Crystal record: Na2GeSSe2 (Cmc21)

Na2GeSSe2 was modelled from Ag2GeSSe2 (Cmc21) by replacing Ag by Na.

Method
The geometry is from r2SCAN (VASP, 500 eV cutoff) under symmetry constraints. Single-point runs followed with the hybrid HSE06 (VASP). Values from PBEsol (GPAW) follow a separate relaxation.

Computing times, on virtual CPUs of a shared AMD EPYC server
Method | k-points | One run
r2SCAN (VASP) | 5×5×5 | not given
PBEsol (GPAW) | 5×5×5 | 6.4 min on 2 CPUs
r2SCAN+rVV10 (VASP) | 5×5×5 | not given
HSE06 (VASP) | 3×3×3 | not given
One run is the wall time to compute the 12-atom cell from scratch, at fixed geometry with those k-points, plus any analysis of its bands, orbitals and charges, which differs between methods.

The cell's proportions changed by 26% as it relaxed. The formation energy's elemental references include the S8 molecule. Optical values are for the mean permittivity over polarisations, from direct transitions, broadened by 0.1 eV or more, and lack excitons, local fields and phonons. They have a k-mesh of their own (8×8×8), which can leave them a few per cent off. For HSE06 they come from the transitions of r2SCAN, all moved by the difference between the direct gaps, which can jump by a few tenths of an eV where that gap changes its k-point or its bands. The onset of absorption is not the band gap. In tests on known crystals, it was typically 23% too low in PBEsol and 8% too low in r2SCAN, but 9% too high with the hybrid HSE06. In tests on transparent crystals, the index at 589 nm was typically 11% too high in PBEsol and 6% too high in r2SCAN, and 3 or 4% off with the hybrid HSE06.

Structure
data_Na2GeSSe2
_symmetry_space_group_name_H-M 'Cmc21'
_symmetry_Int_Tables_number 36
_cell_length_a 13.896
_cell_length_b 7.883
_cell_length_c 5.993
_cell_angle_alpha 90
_cell_angle_beta 90
_cell_angle_gamma 90
loop_
_atom_site_label
_atom_site_fract_x
_atom_site_fract_y
_atom_site_fract_z
S1 0 0.3788 0.3842
Ge1 0 0.3482 0.0032
Se1 0.3576 0.2908 0.4252
Na1 0.1602 0.1614 0.433

Na has 1 S at 2.83 and 4 Se at 2.93 to 3.08 Å; Ge has 2 S at 2.27 to 2.30 and 2 Se at 2.31 Å.

Properties
Property | r2SCAN | HSE06 | PBEsol
Band gap (eV) | 2.27 | 2.87 | 1.72
Formation energy (eV/atom) | −0.918 | n/a | −0.752
Volume per atom (Å³) | 27.35 | n/a | 27.29
Onset of strong absorption (10 per μm), in eV | 2.76 | 3.28 | 2.32
Reflectance at 589 nm (%) | 16.5 | 14.2 | 22.7
Refractive index at 589 nm | 2.37 | 2.21 | 2.81

In r2SCAN the gap is indirect; the valence edge is mainly Se p.

Stability
At 0 K, the machine-learned potential PET-MAD-S 1.6 finds no imaginary vibration in a supercell of 24 atoms.